Relaxed structures: SnGeO4

One point defect at a time was put into SnGeO4: O vacancy (next to 1 Ge and 2 Sn); Sn-on-Ge antisite. The perfect cell has 24 atoms. Its lattice was held, and the atoms relaxed.

SnGeO4 (Cmmm), relaxed in PBE+D3(BJ) (VASP):
{"group": "Cmmm", "cell": {"a": 6.505, "b": 6.608, "c": 3.082}, "sites": [["Ge", "2c", 0, 0.5, 0.5], ["O", "4h", 0.207, 0, 0.5], ["O", "4i", 0, 0.3165, 0], ["Sn", "2a", 0, 0, 0]]}

A neutral O vacancy (next to 1 Ge and 2 Sn) in SnGeO4 (Cmmm), 24-atom cell, relaxed in PBEsol (GPAW):
{"group": "Imm2", "cell": {"a": 6.56, "b": 12.214, "c": 6.456}, "sites": [["Ge", "2a", 0, 0, 0.5037], ["Ge", "2b", 0, 0.5, 0.4883], ["Ge", "4d", 0, 0.2498, 0.4961], ["O", "2a", 0, 0, 0.2093], ["O", "2a", 0, 0, 0.7975], ["O", "2b", 0, 0.5, 0.2111], ["O", "4d", 0, 0.2476, 0.7914], ["O", "4d", 0, 0.258, 0.2024], ["O", "8e", 0.1825, 0.3771, 0.5173], ["O", "8e", 0.1826, 0.1248, 0.4956], ["Sn", "4d", 0, 0.1269, 0.007], ["Sn", "4d", 0, 0.3838, 0.9759]]}

A neutral O vacancy (next to 1 Ge and 2 Sn) in SnGeO4 (Cmmm), 24-atom cell, relaxed in PBE+D3(BJ) (VASP):
{"group": "Imm2", "cell": {"a": 6.608, "b": 12.328, "c": 6.505}, "sites": [["Ge", "2a", 0, 0, 0.5038], ["Ge", "2b", 0, 0.5, 0.4873], ["Ge", "4d", 0, 0.2497, 0.4959], ["O", "2a", 0, 0, 0.2093], ["O", "2a", 0, 0, 0.7977], ["O", "2b", 0, 0.5, 0.2107], ["O", "4d", 0, 0.2474, 0.7913], ["O", "4d", 0, 0.2581, 0.2023], ["O", "8e", 0.1825, 0.3772, 0.5181], ["O", "8e", 0.1827, 0.1247, 0.4955], ["Sn", "4d", 0, 0.1268, 0.0071], ["Sn", "4d", 0, 0.3837, 0.9755]]}

A neutral Sn-on-Ge antisite in SnGeO4 (Cmmm), 24-atom cell, relaxed in PBEsol (GPAW):
{"group": "Immm", "cell": {"a": 6.456, "b": 6.56, "c": 12.214}, "sites": [["Ge", "2b", 0, 0.5, 0.5], ["Ge", "4j", 0, 0.5, 0.2543], ["O", "4e", 0.2049, 0, 0], ["O", "4f", 0.1951, 0, 0.5], ["O", "8l", 0, 0.3107, 0.1347], ["O", "8l", 0, 0.3165, 0.3768], ["O", "8m", 0.2082, 0, 0.2499], ["Sn", "2d", 0, 0.5, 0], ["Sn", "4i", 0, 0, 0.1263], ["Sn", "4i", 0, 0, 0.3729]]}

A neutral Sn-on-Ge antisite in SnGeO4 (Cmmm), 24-atom cell, relaxed in PBE+D3(BJ) (VASP):
{"group": "Immm", "cell": {"a": 6.505, "b": 6.608, "c": 12.328}, "sites": [["Ge", "2b", 0, 0.5, 0.5], ["Ge", "4j", 0, 0.5, 0.2542], ["O", "4e", 0.2049, 0, 0], ["O", "4f", 0.1951, 0, 0.5], ["O", "8l", 0, 0.3107, 0.1345], ["O", "8l", 0, 0.3165, 0.3768], ["O", "8m", 0.2081, 0, 0.2499], ["Sn", "2d", 0, 0.5, 0], ["Sn", "4i", 0, 0, 0.1263], ["Sn", "4i", 0, 0, 0.373]]}
